Relaxed structures: Pb2BiTaO6

Hydrostatic pressure was applied to Pb2BiTaO6. The atoms and the lattice relaxed at each pressure.

Pb2BiTaO6 (Pmm2), at 1.5 GPa, relaxed in rev-vdW-DF2 (VASP):
{"group": "Pmm2", "cell": {"a": 3.941, "b": 7.938, "c": 5.281}, "sites": [["Bi", "1d", 0.5, 0.5, 0.3749], ["O", "1a", 0, 0, 0.4809], ["O", "1b", 0, 0.5, 0.5691], ["O", "1c", 0.5, 0, 0.0601], ["O", "1d", 0.5, 0.5, 0.9506], ["O", "2h", 0.5, 0.2272, 0.5464], ["Pb", "2g", 0, 0.2696, 0.843], ["Ta", "1c", 0.5, 0, 0.405]]}

Pb2BiTaO6 (Pmm2), at 3 GPa, relaxed in rev-vdW-DF2 (VASP):
{"group": "Pmm2", "cell": {"a": 3.941, "b": 7.915, "c": 5.172}, "sites": [["Bi", "1d", 0.5, 0.5, 0.3772], ["O", "1a", 0, 0, 0.479], ["O", "1b", 0, 0.5, 0.57], ["O", "1c", 0.5, 0, 0.051], ["O", "1d", 0.5, 0.5, 0.9448], ["O", "2h", 0.5, 0.2269, 0.548], ["Pb", "2g", 0, 0.2688, 0.8488], ["Ta", "1c", 0.5, 0, 0.4038]]}

Pb2BiTaO6 (Pmm2), at 6 GPa, relaxed in rev-vdW-DF2 (VASP):
{"group": "Pmm2", "cell": {"a": 3.947, "b": 7.902, "c": 4.959}, "sites": [["Bi", "1d", 0.5, 0.5, 0.3816], ["O", "1a", 0, 0, 0.4792], ["O", "1b", 0, 0.5, 0.5702], ["O", "1c", 0.5, 0, 0.0355], ["O", "1d", 0.5, 0.5, 0.931], ["O", "2h", 0.5, 0.2268, 0.5499], ["Pb", "2g", 0, 0.2681, 0.8591], ["Ta", "1c", 0.5, 0, 0.4041]]}
